Relaxed structures: ZnCdHg3S2Te3

Biaxial strain was applied to ZnCdHg3S2Te3 in the (001) plane. Positive strain is tensile. Indices refer to the conventional cell of the ordered crystal (Pm). The atoms and the rest of the lattice relaxed, so that the only stress is the imposed one.

ZnCdHg3S2Te3 (Pm), relaxed in SOGGA (VASP):
{"group": "Pm", "cell": {"a": 7.518, "b": 4.329, "c": 17.911, "beta": 98.26}, "sites": [["Cd", "1b", 0.1013, 0.5, 0.8081], ["Cd", "1b", 0.4968, 0.5, 0.9718], ["Hg", "1a", 0.2129, 0, 0.629], ["Hg", "1a", 0.3888, 0, 0.1814], ["Hg", "1a", 0.8002, 0, 0.4035], ["Hg", "1b", 0.3045, 0.5, 0.4071], ["Hg", "1b", 0.7095, 0.5, 0.6297], ["Hg", "1b", 0.8994, 0.5, 0.1858], ["S", "1a", 0.5593, 0, 0.6714], ["S", "1a", 0.9286, 0, 0.8434], ["S", "1b", 0.0561, 0.5, 0.6663], ["S", "1b", 0.4611, 0.5, 0.8305], ["Te", "1a", 0.1555, 0, 0.4705], ["Te", "1a", 0.325, 0, 0.0263], ["Te", "1a", 0.7453, 0, 0.248], ["Te", "1b", 0.2534, 0.5, 0.2514], ["Te", "1b", 0.6594, 0.5, 0.4712], ["Te", "1b", 0.8572, 0.5, 0.0297], ["Zn", "1a", 0.6038, 0, 0.8017], ["Zn", "1a", 0.9821, 0, 0.9733]]}

ZnCdHg3S2Te3 (Pm), -1% biaxial strain in the (001) plane, relaxed in r2SCAN (VASP):
{"group": "Pm", "cell": {"a": 7.548, "b": 4.341, "c": 18.283, "beta": 98.16}, "sites": [["Cd", "1b", 0.1015, 0.5, 0.8074], ["Cd", "1b", 0.4961, 0.5, 0.9711], ["Hg", "1a", 0.2134, 0, 0.628], ["Hg", "1a", 0.3881, 0, 0.1804], ["Hg", "1a", 0.7998, 0, 0.4024], ["Hg", "1b", 0.3036, 0.5, 0.406], ["Hg", "1b", 0.7091, 0.5, 0.6284], ["Hg", "1b", 0.8988, 0.5, 0.1846], ["S", "1a", 0.5606, 0, 0.6729], ["S", "1a", 0.9292, 0, 0.8451], ["S", "1b", 0.0564, 0.5, 0.6674], ["S", "1b", 0.4625, 0.5, 0.8316], ["Te", "1a", 0.1554, 0, 0.4711], ["Te", "1a", 0.3248, 0, 0.0269], ["Te", "1a", 0.7452, 0, 0.2485], ["Te", "1b", 0.2529, 0.5, 0.2518], ["Te", "1b", 0.659, 0.5, 0.4716], ["Te", "1b", 0.8563, 0.5, 0.0301], ["Zn", "1a", 0.6055, 0, 0.8012], ["Zn", "1a", 0.9817, 0, 0.9734]]}

ZnCdHg3S2Te3 (Pm), -1% biaxial strain in the (001) plane, relaxed in PBEsol (VASP):
{"group": "Pm", "cell": {"a": 7.476, "b": 4.307, "c": 18.129, "beta": 98.1}, "sites": [["Cd", "1b", 0.1008, 0.5, 0.8074], ["Cd", "1b", 0.4961, 0.5, 0.9711], ["Hg", "1a", 0.2133, 0, 0.628], ["Hg", "1a", 0.3888, 0, 0.1806], ["Hg", "1a", 0.8, 0, 0.4027], ["Hg", "1b", 0.3039, 0.5, 0.4058], ["Hg", "1b", 0.7092, 0.5, 0.6286], ["Hg", "1b", 0.8987, 0.5, 0.1846], ["S", "1a", 0.5601, 0, 0.6724], ["S", "1a", 0.9291, 0, 0.8446], ["S", "1b", 0.0566, 0.5, 0.6671], ["S", "1b", 0.4613, 0.5, 0.8314], ["Te", "1a", 0.1558, 0, 0.4711], ["Te", "1a", 0.3255, 0, 0.0271], ["Te", "1a", 0.7457, 0, 0.2488], ["Te", "1b", 0.2534, 0.5, 0.2518], ["Te", "1b", 0.6593, 0.5, 0.4718], ["Te", "1b", 0.8567, 0.5, 0.0303], ["Zn", "1a", 0.6038, 0, 0.8015], ["Zn", "1a", 0.9821, 0, 0.9733]]}

ZnCdHg3S2Te3 (Pm), -1% biaxial strain in the (001) plane, relaxed in SOGGA (VASP):
{"group": "Pm", "cell": {"a": 7.443, "b": 4.285, "c": 18.051, "beta": 98.11}, "sites": [["Cd", "1b", 0.1009, 0.5, 0.8077], ["Cd", "1b", 0.4965, 0.5, 0.9707], ["Hg", "1a", 0.2134, 0, 0.6283], ["Hg", "1a", 0.388, 0, 0.1801], ["Hg", "1a", 0.7997, 0, 0.4023], ["Hg", "1b", 0.3044, 0.5, 0.4062], ["Hg", "1b", 0.7095, 0.5, 0.6289], ["Hg", "1b", 0.8996, 0.5, 0.185], ["S", "1a", 0.56, 0, 0.6722], ["S", "1a", 0.9285, 0, 0.8443], ["S", "1b", 0.0567, 0.5, 0.6672], ["S", "1b", 0.4613, 0.5, 0.8309], ["Te", "1a", 0.1554, 0, 0.4713], ["Te", "1a", 0.325, 0, 0.0268], ["Te", "1a", 0.745, 0, 0.2487], ["Te", "1b", 0.2543, 0.5, 0.2522], ["Te", "1b", 0.66, 0.5, 0.4721], ["Te", "1b", 0.857, 0.5, 0.0306], ["Zn", "1a", 0.6035, 0, 0.8016], ["Zn", "1a", 0.9813, 0, 0.973]]}

ZnCdHg3S2Te3 (Pm), -0.5% biaxial strain in the (001) plane, relaxed in r2SCAN (VASP):
{"group": "Pm", "cell": {"a": 7.586, "b": 4.363, "c": 18.214, "beta": 98.23}, "sites": [["Cd", "1b", 0.1018, 0.5, 0.8075], ["Cd", "1b", 0.4966, 0.5, 0.9717], ["Hg", "1a", 0.213, 0, 0.6284], ["Hg", "1a", 0.3882, 0, 0.181], ["Hg", "1a", 0.7998, 0, 0.4029], ["Hg", "1b", 0.3038, 0.5, 0.4066], ["Hg", "1b", 0.7087, 0.5, 0.6289], ["Hg", "1b", 0.8987, 0.5, 0.1849], ["S", "1a", 0.56, 0, 0.6725], ["S", "1a", 0.9293, 0, 0.8447], ["S", "1b", 0.0559, 0.5, 0.667], ["S", "1b", 0.4625, 0.5, 0.8315], ["Te", "1a", 0.1552, 0, 0.4707], ["Te", "1a", 0.3251, 0, 0.0266], ["Te", "1a", 0.7451, 0, 0.2481], ["Te", "1b", 0.2524, 0.5, 0.2515], ["Te", "1b", 0.6588, 0.5, 0.4712], ["Te", "1b", 0.8568, 0.5, 0.0296], ["Zn", "1a", 0.6058, 0, 0.8014], ["Zn", "1a", 0.9825, 0, 0.9735]]}

ZnCdHg3S2Te3 (Pm), -0.5% biaxial strain in the (001) plane, relaxed in PBEsol (VASP):
{"group": "Pm", "cell": {"a": 7.514, "b": 4.328, "c": 18.06, "beta": 98.17}, "sites": [["Cd", "1b", 0.1009, 0.5, 0.8075], ["Cd", "1b", 0.4962, 0.5, 0.9716], ["Hg", "1a", 0.213, 0, 0.6283], ["Hg", "1a", 0.3891, 0, 0.1812], ["Hg", "1a", 0.8003, 0, 0.4032], ["Hg", "1b", 0.3041, 0.5, 0.4063], ["Hg", "1b", 0.7091, 0.5, 0.629], ["Hg", "1b", 0.8987, 0.5, 0.185], ["S", "1a", 0.5597, 0, 0.672], ["S", "1a", 0.9291, 0, 0.8442], ["S", "1b", 0.0562, 0.5, 0.6667], ["S", "1b", 0.4611, 0.5, 0.8312], ["Te", "1a", 0.1559, 0, 0.4707], ["Te", "1a", 0.3254, 0, 0.0269], ["Te", "1a", 0.7458, 0, 0.2485], ["Te", "1b", 0.253, 0.5, 0.2515], ["Te", "1b", 0.6592, 0.5, 0.4714], ["Te", "1b", 0.8568, 0.5, 0.0299], ["Zn", "1a", 0.6039, 0, 0.8016], ["Zn", "1a", 0.9825, 0, 0.9734]]}

ZnCdHg3S2Te3 (Pm), -0.5% biaxial strain in the (001) plane, relaxed in SOGGA (VASP):
{"group": "Pm", "cell": {"a": 7.481, "b": 4.307, "c": 17.981, "beta": 98.18}, "sites": [["Cd", "1b", 0.1011, 0.5, 0.8079], ["Cd", "1b", 0.4965, 0.5, 0.9713], ["Hg", "1a", 0.2133, 0, 0.6287], ["Hg", "1a", 0.3884, 0, 0.1807], ["Hg", "1a", 0.8, 0, 0.4029], ["Hg", "1b", 0.3046, 0.5, 0.4067], ["Hg", "1b", 0.7097, 0.5, 0.6293], ["Hg", "1b", 0.8995, 0.5, 0.1854], ["S", "1a", 0.5598, 0, 0.6718], ["S", "1a", 0.9285, 0, 0.8438], ["S", "1b", 0.0565, 0.5, 0.6667], ["S", "1b", 0.4612, 0.5, 0.8307], ["Te", "1a", 0.1555, 0, 0.4709], ["Te", "1a", 0.3248, 0, 0.0265], ["Te", "1a", 0.7451, 0, 0.2483], ["Te", "1b", 0.2538, 0.5, 0.2518], ["Te", "1b", 0.6598, 0.5, 0.4716], ["Te", "1b", 0.8569, 0.5, 0.0302], ["Zn", "1a", 0.6036, 0, 0.8016], ["Zn", "1a", 0.9815, 0, 0.9731]]}

ZnCdHg3S2Te3 (Pm), +0.5% biaxial strain in the (001) plane, relaxed in r2SCAN (VASP):
{"group": "Pm", "cell": {"a": 7.662, "b": 4.407, "c": 18.08, "beta": 98.38}, "sites": [["Cd", "1b", 0.1008, 0.5, 0.8077], ["Cd", "1b", 0.4973, 0.5, 0.9727], ["Hg", "1a", 0.2127, 0, 0.629], ["Hg", "1a", 0.3892, 0, 0.1821], ["Hg", "1a", 0.8005, 0, 0.4039], ["Hg", "1b", 0.3046, 0.5, 0.4075], ["Hg", "1b", 0.7089, 0.5, 0.6297], ["Hg", "1b", 0.8992, 0.5, 0.1857], ["S", "1a", 0.5594, 0, 0.6718], ["S", "1a", 0.9283, 0, 0.8439], ["S", "1b", 0.0555, 0.5, 0.6661], ["S", "1b", 0.4612, 0.5, 0.8312], ["Te", "1a", 0.1555, 0, 0.4698], ["Te", "1a", 0.3253, 0, 0.026], ["Te", "1a", 0.7456, 0, 0.2474], ["Te", "1b", 0.2523, 0.5, 0.2508], ["Te", "1b", 0.6588, 0.5, 0.4705], ["Te", "1b", 0.8573, 0.5, 0.0289], ["Zn", "1a", 0.6041, 0, 0.8017], ["Zn", "1a", 0.9836, 0, 0.9737]]}

ZnCdHg3S2Te3 (Pm), +0.5% biaxial strain in the (001) plane, relaxed in PBEsol (VASP):
{"group": "Pm", "cell": {"a": 7.589, "b": 4.372, "c": 17.926, "beta": 98.32}, "sites": [["Cd", "1b", 0.101, 0.5, 0.8078], ["Cd", "1b", 0.4965, 0.5, 0.9726], ["Hg", "1a", 0.2128, 0, 0.629], ["Hg", "1a", 0.3897, 0, 0.1824], ["Hg", "1a", 0.8009, 0, 0.4043], ["Hg", "1b", 0.3043, 0.5, 0.4073], ["Hg", "1b", 0.7092, 0.5, 0.6296], ["Hg", "1b", 0.8986, 0.5, 0.1858], ["S", "1a", 0.5592, 0, 0.6712], ["S", "1a", 0.9291, 0, 0.8434], ["S", "1b", 0.0557, 0.5, 0.6658], ["S", "1b", 0.4609, 0.5, 0.8308], ["Te", "1a", 0.1558, 0, 0.4699], ["Te", "1a", 0.3254, 0, 0.0263], ["Te", "1a", 0.7459, 0, 0.2478], ["Te", "1b", 0.2523, 0.5, 0.2508], ["Te", "1b", 0.6587, 0.5, 0.4705], ["Te", "1b", 0.8568, 0.5, 0.0291], ["Zn", "1a", 0.6042, 0, 0.8017], ["Zn", "1a", 0.9831, 0, 0.9737]]}

ZnCdHg3S2Te3 (Pm), +0.5% biaxial strain in the (001) plane, relaxed in SOGGA (VASP):
{"group": "Pm", "cell": {"a": 7.556, "b": 4.35, "c": 17.844, "beta": 98.34}, "sites": [["Cd", "1b", 0.1013, 0.5, 0.8082], ["Cd", "1b", 0.4971, 0.5, 0.9722], ["Hg", "1a", 0.2127, 0, 0.6294], ["Hg", "1a", 0.3891, 0, 0.182], ["Hg", "1a", 0.8004, 0, 0.404], ["Hg", "1b", 0.3046, 0.5, 0.4076], ["Hg", "1b", 0.7094, 0.5, 0.6301], ["Hg", "1b", 0.8992, 0.5, 0.1861], ["S", "1a", 0.559, 0, 0.671], ["S", "1a", 0.9286, 0, 0.843], ["S", "1b", 0.0557, 0.5, 0.6659], ["S", "1b", 0.4609, 0.5, 0.8303], ["Te", "1a", 0.1554, 0, 0.4701], ["Te", "1a", 0.3252, 0, 0.026], ["Te", "1a", 0.7453, 0, 0.2477], ["Te", "1b", 0.2529, 0.5, 0.251], ["Te", "1b", 0.6591, 0.5, 0.4708], ["Te", "1b", 0.8574, 0.5, 0.0293], ["Zn", "1a", 0.6039, 0, 0.8018], ["Zn", "1a", 0.9828, 0, 0.9734]]}

ZnCdHg3S2Te3 (Pm), +1% biaxial strain in the (001) plane, relaxed in r2SCAN (VASP):
{"group": "Pm", "cell": {"a": 7.7, "b": 4.429, "c": 18.015, "beta": 98.45}, "sites": [["Cd", "1b", 0.0999, 0.5, 0.8079], ["Cd", "1b", 0.4975, 0.5, 0.9732], ["Hg", "1a", 0.2126, 0, 0.6292], ["Hg", "1a", 0.3899, 0, 0.1826], ["Hg", "1a", 0.8011, 0, 0.4044], ["Hg", "1b", 0.3053, 0.5, 0.408], ["Hg", "1b", 0.7091, 0.5, 0.6301], ["Hg", "1b", 0.8998, 0.5, 0.1861], ["S", "1a", 0.559, 0, 0.6715], ["S", "1a", 0.9275, 0, 0.8435], ["S", "1b", 0.0553, 0.5, 0.6658], ["S", "1b", 0.4603, 0.5, 0.831], ["Te", "1a", 0.1558, 0, 0.4693], ["Te", "1a", 0.3252, 0, 0.0257], ["Te", "1a", 0.7461, 0, 0.2471], ["Te", "1b", 0.2526, 0.5, 0.2505], ["Te", "1b", 0.6591, 0.5, 0.4702], ["Te", "1b", 0.8573, 0.5, 0.0286], ["Zn", "1a", 0.6028, 0, 0.8017], ["Zn", "1a", 0.9838, 0, 0.9738]]}

ZnCdHg3S2Te3 (Pm), +1% biaxial strain in the (001) plane, relaxed in PBEsol (VASP):
{"group": "Pm", "cell": {"a": 7.627, "b": 4.394, "c": 17.861, "beta": 98.39}, "sites": [["Cd", "1b", 0.1011, 0.5, 0.8079], ["Cd", "1b", 0.4965, 0.5, 0.973], ["Hg", "1a", 0.2127, 0, 0.6294], ["Hg", "1a", 0.39, 0, 0.183], ["Hg", "1a", 0.8012, 0, 0.4048], ["Hg", "1b", 0.3043, 0.5, 0.4077], ["Hg", "1b", 0.7092, 0.5, 0.6299], ["Hg", "1b", 0.8985, 0.5, 0.1862], ["S", "1a", 0.5591, 0, 0.6708], ["S", "1a", 0.9291, 0, 0.8431], ["S", "1b", 0.0556, 0.5, 0.6655], ["S", "1b", 0.4608, 0.5, 0.8307], ["Te", "1a", 0.1558, 0, 0.4695], ["Te", "1a", 0.3253, 0, 0.0261], ["Te", "1a", 0.7459, 0, 0.2475], ["Te", "1b", 0.252, 0.5, 0.2504], ["Te", "1b", 0.6585, 0.5, 0.4701], ["Te", "1b", 0.8567, 0.5, 0.0288], ["Zn", "1a", 0.6045, 0, 0.8018], ["Zn", "1a", 0.9833, 0, 0.9739]]}

ZnCdHg3S2Te3 (Pm), +1% biaxial strain in the (001) plane, relaxed in SOGGA (VASP):
{"group": "Pm", "cell": {"a": 7.594, "b": 4.372, "c": 17.777, "beta": 98.41}, "sites": [["Cd", "1b", 0.1012, 0.5, 0.8084], ["Cd", "1b", 0.4972, 0.5, 0.9726], ["Hg", "1a", 0.2126, 0, 0.6297], ["Hg", "1a", 0.3895, 0, 0.1826], ["Hg", "1a", 0.8007, 0, 0.4046], ["Hg", "1b", 0.3047, 0.5, 0.408], ["Hg", "1b", 0.7094, 0.5, 0.6304], ["Hg", "1b", 0.8991, 0.5, 0.1865], ["S", "1a", 0.5587, 0, 0.6706], ["S", "1a", 0.9285, 0, 0.8427], ["S", "1b", 0.0555, 0.5, 0.6655], ["S", "1b", 0.4608, 0.5, 0.8301], ["Te", "1a", 0.1554, 0, 0.4697], ["Te", "1a", 0.3251, 0, 0.0257], ["Te", "1a", 0.7454, 0, 0.2474], ["Te", "1b", 0.2525, 0.5, 0.2507], ["Te", "1b", 0.6589, 0.5, 0.4704], ["Te", "1b", 0.8573, 0.5, 0.0289], ["Zn", "1a", 0.604, 0, 0.8018], ["Zn", "1a", 0.9831, 0, 0.9736]]}

ZnCdHg3S2Te3 (Pm), +1% biaxial strain in the (001) plane, other dimensions held, relaxed in r2SCAN (VASP):
{"group": "Pm", "cell": {"a": 7.7, "b": 4.429, "c": 18.152, "beta": 98.39}, "sites": [["Cd", "1b", 0.1003, 0.5, 0.8074], ["Cd", "1b", 0.4969, 0.5, 0.9729], ["Hg", "1a", 0.2126, 0, 0.6287], ["Hg", "1a", 0.3901, 0, 0.1827], ["Hg", "1a", 0.801, 0, 0.4042], ["Hg", "1b", 0.3045, 0.5, 0.4073], ["Hg", "1b", 0.7089, 0.5, 0.6294], ["Hg", "1b", 0.8987, 0.5, 0.1855], ["S", "1a", 0.5594, 0, 0.6719], ["S", "1a", 0.9284, 0, 0.8441], ["S", "1b", 0.0554, 0.5, 0.6661], ["S", "1b", 0.461, 0.5, 0.8316], ["Te", "1a", 0.1559, 0, 0.4695], ["Te", "1a", 0.3256, 0, 0.0264], ["Te", "1a", 0.7462, 0, 0.2476], ["Te", "1b", 0.2518, 0.5, 0.2506], ["Te", "1b", 0.6584, 0.5, 0.4702], ["Te", "1b", 0.857, 0.5, 0.0288], ["Zn", "1a", 0.6039, 0, 0.8014], ["Zn", "1a", 0.9841, 0, 0.9738]]}

ZnCdHg3S2Te3 (Pm), +1% biaxial strain in the (001) plane, other dimensions held, relaxed in PBEsol (VASP):
{"group": "Pm", "cell": {"a": 7.627, "b": 4.394, "c": 17.996, "beta": 98.32}, "sites": [["Cd", "1b", 0.1008, 0.5, 0.8074], ["Cd", "1b", 0.4961, 0.5, 0.9728], ["Hg", "1a", 0.2126, 0, 0.6287], ["Hg", "1a", 0.3903, 0, 0.183], ["Hg", "1a", 0.8012, 0, 0.4045], ["Hg", "1b", 0.304, 0.5, 0.4071], ["Hg", "1b", 0.709, 0.5, 0.6293], ["Hg", "1b", 0.8981, 0.5, 0.1858], ["S", "1a", 0.5592, 0, 0.6713], ["S", "1a", 0.9295, 0, 0.8437], ["S", "1b", 0.0556, 0.5, 0.6657], ["S", "1b", 0.4609, 0.5, 0.8313], ["Te", "1a", 0.156, 0, 0.4695], ["Te", "1a", 0.3256, 0, 0.0268], ["Te", "1a", 0.7463, 0, 0.2479], ["Te", "1b", 0.2517, 0.5, 0.2506], ["Te", "1b", 0.6582, 0.5, 0.4701], ["Te", "1b", 0.8565, 0.5, 0.0291], ["Zn", "1a", 0.6046, 0, 0.8016], ["Zn", "1a", 0.9836, 0, 0.9739]]}

ZnCdHg3S2Te3 (Pm), +1% biaxial strain in the (001) plane, other dimensions held, relaxed in SOGGA (VASP):
{"group": "Pm", "cell": {"a": 7.594, "b": 4.372, "c": 17.916, "beta": 98.33}, "sites": [["Cd", "1b", 0.1007, 0.5, 0.8078], ["Cd", "1b", 0.4966, 0.5, 0.9725], ["Hg", "1a", 0.2125, 0, 0.629], ["Hg", "1a", 0.3899, 0, 0.1828], ["Hg", "1a", 0.801, 0, 0.4043], ["Hg", "1b", 0.3044, 0.5, 0.4074], ["Hg", "1b", 0.709, 0.5, 0.6296], ["Hg", "1b", 0.8987, 0.5, 0.1859], ["S", "1a", 0.5589, 0, 0.671], ["S", "1a", 0.9289, 0, 0.8434], ["S", "1b", 0.0555, 0.5, 0.6657], ["S", "1b", 0.4608, 0.5, 0.8308], ["Te", "1a", 0.1557, 0, 0.4697], ["Te", "1a", 0.3256, 0, 0.0267], ["Te", "1a", 0.746, 0, 0.2478], ["Te", "1b", 0.2521, 0.5, 0.2508], ["Te", "1b", 0.6587, 0.5, 0.4703], ["Te", "1b", 0.857, 0.5, 0.0292], ["Zn", "1a", 0.6041, 0, 0.8017], ["Zn", "1a", 0.9836, 0, 0.9738]]}
